Relaxed structures: In

The outermost plane of In on both faces of a (001) film of In was replaced by Ni, Ag or Sb. The film has 3 atoms in its cell. They relaxed, at the in-plane lattice that an earlier step gave it.

A (001) film of In, about 7 Å thick, relaxed in PBE (GPAW):
3
Lattice="3.3713 0 0 0 3.3713 0 0 0 17.7902" pbc="T T F"
In 1.686 1.686 6.546
In 0 0 8.895
In 1.686 1.686 11.244

A (001) film of In, about 7 Å thick, with Ni for the outermost In, spin-polarized, relaxed in PBE (GPAW):
3
Lattice="3.3713 0 0 0 3.3713 0 0 0 17.6986" pbc="T T F"
Ni 1.686 1.686 7.683
In 0 0 8.849
Ni 1.686 1.686 10.016

A (001) film of In, about 7 Å thick, with Ag for the outermost In, relaxed in PBE (GPAW):
3
Lattice="3.3713 0 0 0 3.3713 0 0 0 17.6986" pbc="T T F"
Ag 1.686 1.686 7.19
In 0 0 8.849
Ag 1.686 1.686 10.508

A (001) film of In, about 7 Å thick, with Sb for the outermost In, relaxed in PBE (GPAW):
3
Lattice="3.3713 0 0 0 3.3713 0 0 0 17.6986" pbc="T T F"
Sb 1.686 1.686 6.524
In 0 0 8.849
Sb 1.686 1.686 11.174
